Relaxed structures: ZrTiAs

In ZrTiAs, a fraction x of the Zr atoms was replaced by Hf. Every composition used one cell of 12 atoms with 4 of these sites, and the atoms and the lattice relaxed.

ZrTiAs (I4/mmm), relaxed in r2SCAN (our DFT code):
{"group": "I4/mmm", "cell": {"a": 3.779, "c": 14.864}, "sites": [["As", "4e", 0, 0, 0.3708], ["Ti", "4c", 0, 0.5, 0], ["Zr", "4e", 0, 0, 0.179]]}

ZrTiAs (I4/mmm), relaxed in PBEsol (our DFT code):
{"group": "I4/mmm", "cell": {"a": 3.743, "c": 14.727}, "sites": [["As", "4e", 0, 0, 0.3706], ["Ti", "4c", 0, 0.5, 0], ["Zr", "4e", 0, 0, 0.1791]]}

ZrTiAs (started in I4/mmm), relaxed in SCAN+rVV10 (VASP):
{"group": "Fmmm", "cell": {"a": 5.322, "b": 5.324, "c": 14.819}, "sites": [["As", "8i", 0, 0, 0.3705], ["Ti", "8e", 0.25, 0.25, 0], ["Zr", "8i", 0, 0, 0.1791]]}

ZrTiAs (I4/mmm), relaxed in r2SCAN+SOC (our DFT code):
{"group": "I4/mmm", "cell": {"a": 3.779, "c": 14.863}, "sites": [["As", "4e", 0, 0, 0.3708], ["Ti", "4c", 0, 0.5, 0], ["Zr", "4e", 0, 0, 0.179]]}

ZrTiAs (I4/mmm), relaxed in HSEsol (our DFT code):
{"group": "I4/mmm", "cell": {"a": 3.73, "c": 14.723}, "sites": [["As", "4e", 0, 0, 0.3712], ["Ti", "4c", 0, 0.5, 0], ["Zr", "4e", 0, 0, 0.1794]]}

ZrTiAs (I4/mmm), relaxed in HSE06 (our DFT code):
{"group": "I4/mmm", "cell": {"a": 3.761, "c": 14.828}, "sites": [["As", "4e", 0, 0, 0.3711], ["Ti", "4c", 0, 0.5, 0], ["Zr", "4e", 0, 0, 0.1794]]}

HfZr3Ti4As4 (Amm2), relaxed in PBEsol (our DFT code):
{"group": "Amm2", "cell": {"a": 5.285, "b": 5.285, "c": 14.696}, "sites": [["As", "2a", 0, 0, 0.3703], ["As", "2a", 0, 0, 0.6299], ["As", "2b", 0.5, 0, 0.1292], ["As", "2b", 0.5, 0, 0.8703], ["Hf", "2a", 0, 0, 0.8214], ["Ti", "8f", 0.2496, 0.2498, 0.9999], ["Zr", "2a", 0, 0, 0.1795], ["Zr", "2b", 0.5, 0, 0.3204], ["Zr", "2b", 0.5, 0, 0.6794]]}

HfZr3Ti4As4 (Amm2), relaxed in HSE06 (our DFT code):
{"group": "Amm2", "cell": {"a": 5.311, "b": 5.311, "c": 14.807}, "sites": [["As", "2a", 0, 0, 0.3707], ["As", "2a", 0, 0, 0.6291], ["As", "2b", 0.5, 0, 0.1292], ["As", "2b", 0.5, 0, 0.8712], ["Hf", "2a", 0, 0, 0.1789], ["Ti", "8f", 0.2498, 0.2498, 0.0001], ["Zr", "2a", 0, 0, 0.8204], ["Zr", "2b", 0.5, 0, 0.3204], ["Zr", "2b", 0.5, 0, 0.6798]]}

HfZrTi2As2 (Cmcm), relaxed in PBEsol (our DFT code):
{"group": "Cmcm", "cell": {"a": 5.276, "b": 14.666, "c": 5.276}, "sites": [["As", "4c", 0, 0.1198, 0.25], ["As", "4c", 0, 0.3795, 0.25], ["Hf", "4c", 0, 0.0711, 0.75], ["Ti", "8d", 0.25, 0.25, 0], ["Zr", "4c", 0, 0.4299, 0.75]]}

HfZrTi2As2 (Cmcm), relaxed in SCAN+rVV10 (VASP):
{"group": "Cmcm", "cell": {"a": 5.291, "b": 14.733, "c": 5.297}, "sites": [["As", "4c", 0, 0.1192, 0.25], ["As", "4c", 0, 0.3798, 0.25], ["Hf", "4c", 0, 0.0711, 0.75], ["Ti", "8d", 0.25, 0.25, 0], ["Zr", "4c", 0, 0.4301, 0.75]]}

HfZrTi2As2 (Cmcm), relaxed in r2SCAN+SOC (our DFT code):
{"group": "Cmcm", "cell": {"a": 5.322, "b": 14.791, "c": 5.322}, "sites": [["As", "4c", 0, 0.1205, 0.25], ["As", "4c", 0, 0.3804, 0.25], ["Hf", "4c", 0, 0.4288, 0.75], ["Ti", "8d", 0.25, 0.25, 0], ["Zr", "4c", 0, 0.0701, 0.75]]}

HfZrTi2As2 (Cmcm), relaxed in HSEsol (our DFT code):
{"group": "Cmcm", "cell": {"a": 5.26, "b": 14.673, "c": 5.26}, "sites": [["As", "4c", 0, 0.1205, 0.25], ["As", "4c", 0, 0.3789, 0.25], ["Hf", "4c", 0, 0.0708, 0.75], ["Ti", "8d", 0.25, 0.25, 0], ["Zr", "4c", 0, 0.4301, 0.75]]}

HfZrTi2As2 (Cmcm), relaxed in HSE06 (our DFT code):
{"group": "Cmcm", "cell": {"a": 5.303, "b": 14.785, "c": 5.304}, "sites": [["As", "4c", 0, 0.1205, 0.25], ["As", "4c", 0, 0.379, 0.25], ["Hf", "4c", 0, 0.0708, 0.75], ["Ti", "8d", 0.25, 0.25, 0], ["Zr", "4c", 0, 0.4301, 0.75]]}

Hf3ZrTi4As4 (Amm2), relaxed in PBEsol (our DFT code):
{"group": "Amm2", "cell": {"a": 5.267, "b": 5.267, "c": 14.636}, "sites": [["As", "2a", 0, 0, 0.3699], ["As", "2a", 0, 0, 0.6298], ["As", "2b", 0.5, 0, 0.1305], ["As", "2b", 0.5, 0, 0.8699], ["Hf", "2a", 0, 0, 0.1793], ["Hf", "2b", 0.5, 0, 0.3208], ["Hf", "2b", 0.5, 0, 0.6794], ["Ti", "8f", 0.2504, 0.2498, 0.5001], ["Zr", "2a", 0, 0, 0.8199]]}

Hf3ZrTi4As4 (Amm2), relaxed in HSE06 (our DFT code):
{"group": "Amm2", "cell": {"a": 5.296, "b": 5.296, "c": 14.765}, "sites": [["As", "2a", 0, 0, 0.3706], ["As", "2a", 0, 0, 0.6292], ["As", "2b", 0.5, 0, 0.1297], ["As", "2b", 0.5, 0, 0.8707], ["Hf", "2a", 0, 0, 0.1797], ["Hf", "2b", 0.5, 0, 0.3205], ["Hf", "2b", 0.5, 0, 0.6797], ["Ti", "8f", 0.2502, 0.2498, 0.5001], ["Zr", "2a", 0, 0, 0.8196]]}

HfTiAs (I4/mmm), relaxed in r2SCAN (our DFT code):
{"group": "I4/mmm", "cell": {"a": 3.747, "c": 14.73}, "sites": [["As", "4e", 0, 0, 0.3695], ["Hf", "4e", 0, 0, 0.1797], ["Ti", "4c", 0, 0.5, 0]]}

HfTiAs (I4/mmm), relaxed in PBEsol (our DFT code):
{"group": "I4/mmm", "cell": {"a": 3.718, "c": 14.605}, "sites": [["As", "4e", 0, 0, 0.3696], ["Hf", "4e", 0, 0, 0.1797], ["Ti", "4c", 0, 0.5, 0]]}

HfTiAs (started in I4/mmm), relaxed in SCAN+rVV10 (VASP):
{"group": "Fmmm", "cell": {"a": 5.26, "b": 5.265, "c": 14.649}, "sites": [["As", "8i", 0, 0, 0.3688], ["Hf", "8i", 0, 0, 0.1799], ["Ti", "8e", 0.25, 0.25, 0]]}

HfTiAs (I4/mmm), relaxed in r2SCAN+SOC (our DFT code):
{"group": "I4/mmm", "cell": {"a": 3.746, "c": 14.72}, "sites": [["As", "4e", 0, 0, 0.3694], ["Hf", "4e", 0, 0, 0.1797], ["Ti", "4c", 0, 0.5, 0]]}

HfTiAs (I4/mmm), relaxed in HSE06 (our DFT code):
{"group": "I4/mmm", "cell": {"a": 3.739, "c": 14.745}, "sites": [["As", "4e", 0, 0, 0.3704], ["Hf", "4e", 0, 0, 0.1801], ["Ti", "4c", 0, 0.5, 0]]}
